Relaxed structures: C3Br6

In C3Br6, every Br atom was replaced by Cl or I. Each began in the structure of C3Br6, and the atoms and the lattice relaxed within its symmetry.

C3Br6 (P-1), relaxed in rVV10:
{"group": "P-1", "cell": {"a": 7.574, "b": 7.947, "c": 8.085, "alpha": 87.01, "beta": 82.65, "gamma": 68.27}, "sites": [["Br", "2i", 0.0853, 0.747, 0.7171], ["Br", "2i", 0.1194, 0.1431, 0.708], ["Br", "2i", 0.262, 0.4527, 0.3894], ["Br", "2i", 0.2782, 0.404, 0.0063], ["Br", "2i", 0.2882, 0.8986, 0.0307], ["Br", "2i", 0.38, 0.8516, 0.4441], ["C", "2i", 0.275, 0.8796, 0.6815], ["C", "2i", 0.4103, 0.319, 0.1979], ["C", "2i", 0.4105, 0.8089, 0.811]]}

C3Cl6 (P-1), relaxed in rVV10:
{"group": "P-1", "cell": {"a": 7.238, "b": 7.478, "c": 7.668, "alpha": 87.01, "beta": 82.49, "gamma": 68.41}, "sites": [["C", "2i", 0.2675, 0.8814, 0.6805], ["C", "2i", 0.4003, 0.3249, 0.1944], ["C", "2i", 0.4099, 0.8068, 0.8192], ["Cl", "2i", 0.0868, 0.7583, 0.715], ["Cl", "2i", 0.1274, 0.136, 0.7081], ["Cl", "2i", 0.2604, 0.4432, 0.3814], ["Cl", "2i", 0.2746, 0.3993, 0.011], ["Cl", "2i", 0.2949, 0.8906, 0.0282], ["Cl", "2i", 0.377, 0.8469, 0.4567]]}

C3I6 (P-1), unstable to distortion according to a learned potential, relaxed in rVV10:
{"group": "P-1", "cell": {"a": 8.086, "b": 8.499, "c": 8.695, "alpha": 87.7, "beta": 84.15, "gamma": 68.11}, "sites": [["C", "2i", 0.2851, 0.8796, 0.687], ["C", "2i", 0.4119, 0.8127, 0.8064], ["C", "2i", 0.4215, 0.3086, 0.1959], ["I", "2i", 0.0867, 0.7328, 0.7181], ["I", "2i", 0.1116, 0.1533, 0.709], ["I", "2i", 0.2614, 0.4517, 0.3922], ["I", "2i", 0.2829, 0.9117, 0.036], ["I", "2i", 0.2856, 0.4156, 0.9963], ["I", "2i", 0.377, 0.858, 0.4345]]}

C3I6 (P-1), held on the lattice of C3Br6, relaxed in rVV10:
{"group": "P-1", "cell": {"a": 7.574, "b": 7.947, "c": 8.085, "alpha": 87.01, "beta": 82.65, "gamma": 68.27}, "sites": [["C", "2i", 0.2789, 0.8988, 0.6832], ["C", "2i", 0.4084, 0.8262, 0.808], ["C", "2i", 0.4211, 0.3108, 0.1943], ["I", "2i", 0.0671, 0.7304, 0.7201], ["I", "2i", 0.0896, 0.1809, 0.7102], ["I", "2i", 0.2715, 0.4602, 0.4087], ["I", "2i", 0.2774, 0.9441, 0.0459], ["I", "2i", 0.2831, 0.4352, 0.9838], ["I", "2i", 0.3737, 0.8763, 0.4137]]}
